Relaxed structures: CsLiPb2Cl6

In CsLiPb2Cl6, every Cs atom was replaced by K or Rb. Each began in the structure of CsLiPb2Cl6, and the atoms and the lattice relaxed within its symmetry.

CsLiPb2Cl6 (P4/mmm), unstable to distortion according to a learned potential, relaxed in LDA (Quantum ESPRESSO):
{"group": "P4/mmm", "cell": {"a": 5.496, "c": 11.022}, "sites": [["Cl", "1a", 0, 0, 0], ["Cl", "1b", 0, 0, 0.5], ["Cl", "4i", 0, 0.5, 0.2597], ["Cs", "1c", 0.5, 0.5, 0], ["Li", "1d", 0.5, 0.5, 0.5], ["Pb", "2g", 0, 0, 0.2521]]}

RbLiPb2Cl6 (P4/mmm), held on the lattice of CsLiPb2Cl6, relaxed in LDA (Quantum ESPRESSO):
{"group": "P4/mmm", "cell": {"a": 5.496, "c": 11.021}, "sites": [["Cl", "1a", 0, 0, 0], ["Cl", "1b", 0, 0, 0.5], ["Cl", "4i", 0, 0.5, 0.2549], ["Li", "1d", 0.5, 0.5, 0.5], ["Pb", "2g", 0, 0, 0.2511], ["Rb", "1c", 0.5, 0.5, 0]]}
